Relaxed structures: CaMg2Ga4

In CaMg2Ga4, every Mg atom was replaced by Al, Zn or Ag. Each began in the structure of CaMg2Ga4, and the atoms and the lattice relaxed within its symmetry.

CaMg2Ga4 (I4/mmm), relaxed in PBEsol (our DFT code):
{"group": "I4/mmm", "cell": {"a": 7.003, "c": 5.638}, "sites": [["Ca", "2a", 0, 0, 0], ["Ga", "8h", 0.1924, 0.1924, 0.5], ["Mg", "4d", 0, 0.5, 0.25]]}

CaMg2Ga4 (I4/mmm), relaxed in BEEF-vdW (VASP):
{"group": "I4/mmm", "cell": {"a": 7.141, "c": 5.781}, "sites": [["Ca", "2a", 0, 0, 0], ["Ga", "8h", 0.1933, 0.1933, 0.5], ["Mg", "4d", 0, 0.5, 0.25]]}

CaMg2Ga4 (I4/mmm), relaxed in r2SCAN+SOC (our DFT code):
{"group": "I4/mmm", "cell": {"a": 7.002, "c": 5.698}, "sites": [["Ca", "2a", 0, 0, 0], ["Ga", "8h", 0.1924, 0.1924, 0.5], ["Mg", "4d", 0, 0.5, 0.25]]}

CaMg2Ga4 (I4/mmm), relaxed in HSE06 (our DFT code):
{"group": "I4/mmm", "cell": {"a": 7.117, "c": 5.644}, "sites": [["Ca", "2a", 0, 0, 0], ["Ga", "8h", 0.1925, 0.1925, 0.5], ["Mg", "4d", 0, 0.5, 0.25]]}

CaAl2Ga4 (I4/mmm), unstable to distortion according to a learned potential, relaxed in PBEsol (our DFT code):
{"group": "I4/mmm", "cell": {"a": 7.136, "c": 5.092}, "sites": [["Al", "4d", 0, 0.5, 0.25], ["Ca", "2a", 0, 0, 0], ["Ga", "8h", 0.1925, 0.1925, 0.5]]}

CaAl2Ga4 (I4/mmm), unstable to distortion according to a learned potential, relaxed in BEEF-vdW (VASP):
{"group": "I4/mmm", "cell": {"a": 7.294, "c": 5.171}, "sites": [["Al", "4d", 0, 0.5, 0.25], ["Ca", "2a", 0, 0, 0], ["Ga", "8h", 0.1929, 0.1929, 0.5]]}

CaAl2Ga4 (I4/mmm), unstable to distortion according to a learned potential, relaxed in r2SCAN+SOC (our DFT code):
{"group": "I4/mmm", "cell": {"a": 7.166, "c": 5.085}, "sites": [["Al", "4d", 0, 0.5, 0.25], ["Ca", "2a", 0, 0, 0], ["Ga", "8h", 0.1926, 0.1926, 0.5]]}

CaAl2Ga4 (I4/mmm), unstable to distortion according to a learned potential, relaxed in HSE06 (our DFT code):
{"group": "I4/mmm", "cell": {"a": 7.294, "c": 5.047}, "sites": [["Al", "4d", 0, 0.5, 0.25], ["Ca", "2a", 0, 0, 0], ["Ga", "8h", 0.1921, 0.1921, 0.5]]}

CaZn2Ga4 (I4/mmm), unstable to distortion according to a learned potential, relaxed in PBEsol (our DFT code):
{"group": "I4/mmm", "cell": {"a": 7.286, "c": 4.753}, "sites": [["Ca", "2a", 0, 0, 0], ["Ga", "8h", 0.1921, 0.1921, 0.5], ["Zn", "4d", 0, 0.5, 0.25]]}

CaZn2Ga4 (I4/mmm), unstable to distortion according to a learned potential, relaxed in BEEF-vdW (VASP):
{"group": "I4/mmm", "cell": {"a": 7.527, "c": 4.888}, "sites": [["Ca", "2a", 0, 0, 0], ["Ga", "8h", 0.1921, 0.1921, 0.5], ["Zn", "4d", 0, 0.5, 0.25]]}

CaZn2Ga4 (I4/mmm), unstable to distortion according to a learned potential, relaxed in r2SCAN+SOC (our DFT code):
{"group": "I4/mmm", "cell": {"a": 7.362, "c": 4.747}, "sites": [["Ca", "2a", 0, 0, 0], ["Ga", "8h", 0.1923, 0.1923, 0.5], ["Zn", "4d", 0, 0.5, 0.25]]}

CaZn2Ga4 (I4/mmm), unstable to distortion according to a learned potential, relaxed in HSE06 (our DFT code):
{"group": "I4/mmm", "cell": {"a": 7.411, "c": 4.823}, "sites": [["Ca", "2a", 0, 0, 0], ["Ga", "8h", 0.1915, 0.1915, 0.5], ["Zn", "4d", 0, 0.5, 0.25]]}

CaAg2Ga4 (I4/mmm), unstable to distortion according to a learned potential, relaxed in PBEsol (our DFT code):
{"group": "I4/mmm", "cell": {"a": 6.977, "c": 5.353}, "sites": [["Ag", "4d", 0, 0.5, 0.25], ["Ca", "2a", 0, 0, 0], ["Ga", "8h", 0.1923, 0.1923, 0.5]]}

CaAg2Ga4 (I4/mmm), unstable to distortion according to a learned potential, relaxed in BEEF-vdW (VASP):
{"group": "I4/mmm", "cell": {"a": 7.204, "c": 5.537}, "sites": [["Ag", "4d", 0, 0.5, 0.25], ["Ca", "2a", 0, 0, 0], ["Ga", "8h", 0.1912, 0.1912, 0.5]]}

CaAg2Ga4 (I4/mmm), unstable to distortion according to a learned potential, relaxed in r2SCAN+SOC (our DFT code):
{"group": "I4/mmm", "cell": {"a": 7.066, "c": 5.341}, "sites": [["Ag", "4d", 0, 0.5, 0.25], ["Ca", "2a", 0, 0, 0], ["Ga", "8h", 0.1911, 0.1911, 0.5]]}

CaAg2Ga4 (I4/mmm), unstable to distortion according to a learned potential, relaxed in HSE06 (our DFT code):
{"group": "I4/mmm", "cell": {"a": 7.156, "c": 5.337}, "sites": [["Ag", "4d", 0, 0.5, 0.25], ["Ca", "2a", 0, 0, 0], ["Ga", "8h", 0.1916, 0.1916, 0.5]]}

CaAl2Ga4 (I4/mmm), held on the lattice of CaMg2Ga4, relaxed in r2SCAN (our DFT code):
{"group": "I4/mmm", "cell": {"a": 7.003, "c": 5.699}, "sites": [["Al", "4d", 0, 0.5, 0.25], ["Ca", "2a", 0, 0, 0], ["Ga", "8h", 0.1927, 0.1927, 0.5]]}

CaAl2Ga4 (I4/mmm), held on the lattice of CaMg2Ga4, relaxed in PBEsol (our DFT code):
{"group": "I4/mmm", "cell": {"a": 7.003, "c": 5.638}, "sites": [["Al", "4d", 0, 0.5, 0.25], ["Ca", "2a", 0, 0, 0], ["Ga", "8h", 0.1931, 0.1931, 0.5]]}

CaAl2Ga4 (I4/mmm), held on the lattice of CaMg2Ga4, relaxed in BEEF-vdW (VASP):
{"group": "I4/mmm", "cell": {"a": 7.142, "c": 5.779}, "sites": [["Al", "4d", 0, 0.5, 0.25], ["Ca", "2a", 0, 0, 0], ["Ga", "8h", 0.1939, 0.1939, 0.5]]}

CaAl2Ga4 (I4/mmm), held on the lattice of CaMg2Ga4, relaxed in r2SCAN+SOC (our DFT code):
{"group": "I4/mmm", "cell": {"a": 7.002, "c": 5.698}, "sites": [["Al", "4d", 0, 0.5, 0.25], ["Ca", "2a", 0, 0, 0], ["Ga", "8h", 0.1927, 0.1927, 0.5]]}

CaAl2Ga4 (I4/mmm), held on the lattice of CaMg2Ga4, relaxed in HSE06 (our DFT code):
{"group": "I4/mmm", "cell": {"a": 7.118, "c": 5.643}, "sites": [["Al", "4d", 0, 0.5, 0.25], ["Ca", "2a", 0, 0, 0], ["Ga", "8h", 0.1924, 0.1924, 0.5]]}
